Relaxed structures: GaAlO3

In GaAlO3, one Ga atom in 8 was replaced by Si or In. All runs used one cell of 40 atoms, in which the atoms and the lattice relaxed.

Si substituting for Ga in GaAlO3 (R3c), 1 in 8, relaxed in PBEsol (VASP):
{"group": "R3", "cell": {"a": 9.784, "c": 13.236}, "sites": [["Al", "3a", 0, 0, 0.1507], ["Al", "3a", 0, 0, 0.6441], ["Al", "9b", 0.0003, 0.5018, 0.1507], ["Al", "9b", 0.0039, 0.5008, 0.6492], ["Ga", "3a", 0, 0, 0.3596], ["Ga", "9b", 0.0022, 0.4989, 0.3629], ["Ga", "9b", 0.0022, 0.4997, 0.8591], ["O", "9b", 0.0193, 0.6773, 0.0786], ["O", "9b", 0.0196, 0.1761, 0.0812], ["O", "9b", 0.0206, 0.8405, 0.5813], ["O", "9b", 0.0224, 0.3417, 0.5828], ["O", "9b", 0.1493, 0.0111, 0.7519], ["O", "9b", 0.154, 0.479, 0.0808], ["O", "9b", 0.1601, 0.1465, 0.2468], ["O", "9b", 0.1649, 0.1616, 0.9069], ["Si", "3a", 0, 0, 0.8485]]}

In substituting for Ga in GaAlO3 (R3c), 1 in 8, relaxed in PBEsol (VASP):
{"group": "R3", "cell": {"a": 9.851, "c": 13.242}, "sites": [["Al", "3a", 0, 0, 0.1487], ["Al", "3a", 0, 0, 0.649], ["Al", "9b", 0.0049, 0.502, 0.1492], ["Al", "9b", 0.1687, 0.8311, 0.9837], ["Ga", "3a", 0, 0, 0.358], ["Ga", "9b", 0.0011, 0.502, 0.3593], ["Ga", "9b", 0.1661, 0.8325, 0.193], ["In", "3a", 0, 0, 0.8673], ["O", "9b", 0.018, 0.845, 0.5799], ["O", "9b", 0.0191, 0.1758, 0.0784], ["O", "9b", 0.0192, 0.3441, 0.5789], ["O", "9b", 0.021, 0.6767, 0.082], ["O", "9b", 0.1425, 0.6787, 0.5833], ["O", "9b", 0.1543, 0.1467, 0.2469], ["O", "9b", 0.1589, 0.4812, 0.0799], ["O", "9b", 0.1618, 0.0119, 0.7445]]}
